Triclinic NaLiSc4Au2O8 from first principles

NaLiSc4Au2O8 was modelled from NaSc2CuO4 (C2/m; itself made from NaScO2 by substitution) by replacing Cu by Au, then replacing 50% of the Na by Li in an ordered pattern.

How was it computed?
VASP relaxed the cell in PBE, with PBE PAW potentials (Li_sv, O, Na_pv, Sc_sv, Au), a 520 eV cutoff, Gaussian smearing of 0.02 eV. A copy was also relaxed with the machine-learned potential SevenNet-l3i5.

Computing times, on virtual CPUs of a shared server
Method | k-points | One run
PBE (VASP) | 5×5×4 | 4.4 min on 6 CPUs
SevenNet-l3i5 | n/a | 1.1 s on 1 CPU
One run is the wall time to compute the 16-atom cell from scratch, at fixed geometry with those k-points, plus any analysis of its bands, orbitals and charges, which differs between methods.

Where are the atoms?
data_NaLiSc4Au2O8
_symmetry_space_group_name_H-M 'P-1'
_symmetry_Int_Tables_number 2
_cell_length_a 6.403
_cell_length_b 6.487
_cell_length_c 6.494
_cell_angle_alpha 119.84
_cell_angle_beta 104.55
_cell_angle_gamma 90.13
loop_
_atom_site_label
_atom_site_fract_x
_atom_site_fract_y
_atom_site_fract_z
O1 0.3291 0.5524 0.1082
O2 0.33 0.0589 0.6096
O3 0.3466 0.0608 0.1209
O4 0.3184 0.5485 0.6046
Li1 0 0.5 0.5
Na1 0 0 0
Sc1 0.5036 0.2558 0.4974
Sc2 0.5072 0.2474 0.0078
Au1 0 0 0.5
Au2 0 0.5 0

What is known of its stability?
At 0 K, SevenNet-l3i5 finds a vibration that is very soft or unstable. Its PBE energy of mixing from NaSc2AuO4 and LiSc2AuO4 in the C2/m structure is +5 meV/atom.

What does the calculation predict?
Band gap (eV): PBE gives 2.58
Formation energy (eV/atom): PBE gives −2.531, SevenNet-l3i5 gives −2.526
Volume per atom (Å³): PBE gives 13.99, SevenNet-l3i5 gives 14.02
Bulk modulus (GPa): SevenNet-l3i5 gives 106

In PBE the gap is direct in this ordered cell.